Relaxed structures: ZnSnAs2

In ZnSnAs2, a fraction x of the Zn atoms was replaced by Mg. Every composition used one cell of 8 atoms with 2 of these sites, and the atoms and the lattice relaxed.

ZnSnAs2 (I-42d), relaxed in rev-vdW-DF2 (VASP):
{"group": "I-42d", "cell": {"a": 5.907, "c": 11.872}, "sites": [["As", "8d", 0.2248, 0.75, 0.125], ["Sn", "4b", 0, 0, 0.5], ["Zn", "4a", 0, 0, 0]]}

ZnSnAs2 (I-42d), relaxed in MS1 (VASP):
{"group": "I-42d", "cell": {"a": 5.873, "c": 11.804}, "sites": [["As", "8d", 0.2261, 0.75, 0.125], ["Sn", "4b", 0, 0, 0.5], ["Zn", "4a", 0, 0, 0]]}

ZnSnAs2 (I-42d), relaxed in HSE12s+SOC (our DFT code):
{"group": "I-42d", "cell": {"a": 5.885, "c": 11.782}, "sites": [["As", "8d", 0.2318, 0.75, 0.125], ["Sn", "4b", 0, 0, 0.5], ["Zn", "4a", 0, 0, 0]]}

MgZnSn2As4 (I-4), relaxed in HSE06 (our DFT code):
{"group": "I-4", "cell": {"a": 5.98, "c": 11.896}, "sites": [["As", "8g", 0.2406, 0.7582, 0.1216], ["Mg", "2c", 0, 0.5, 0.25], ["Sn", "2b", 0, 0, 0.5], ["Sn", "2d", 0, 0.5, 0.75], ["Zn", "2a", 0, 0, 0]]}

MgZnSn2As4 (I-4), relaxed in rev-vdW-DF2 (VASP):
{"group": "I-4", "cell": {"a": 6.001, "c": 11.998}, "sites": [["As", "8g", 0.2355, 0.7587, 0.1214], ["Mg", "2c", 0, 0.5, 0.25], ["Sn", "2b", 0, 0, 0.5], ["Sn", "2d", 0, 0.5, 0.75], ["Zn", "2a", 0, 0, 0]]}

MgZnSn2As4 (I-4), relaxed in MS1 (VASP):
{"group": "I-4", "cell": {"a": 5.983, "c": 11.951}, "sites": [["As", "8g", 0.2379, 0.7598, 0.121], ["Mg", "2c", 0, 0.5, 0.25], ["Sn", "2b", 0, 0, 0.5], ["Sn", "2d", 0, 0.5, 0.75], ["Zn", "2a", 0, 0, 0]]}

MgZnSn2As4 (I-4), relaxed in HSE12s+SOC (our DFT code):
{"group": "I-4", "cell": {"a": 5.978, "c": 11.879}, "sites": [["As", "8g", 0.2416, 0.7578, 0.1217], ["Mg", "2c", 0, 0.5, 0.25], ["Sn", "2b", 0, 0, 0.5], ["Sn", "2d", 0, 0.5, 0.75], ["Zn", "2a", 0, 0, 0]]}

MgSnAs2 (I-42d), relaxed in MS1 (VASP):
{"group": "I-42d", "cell": {"a": 6.112, "c": 12.002}, "sites": [["As", "8d", 0.2497, 0.75, 0.625], ["Mg", "4a", 0, 0, 0], ["Sn", "4b", 0, 0, 0.5]]}
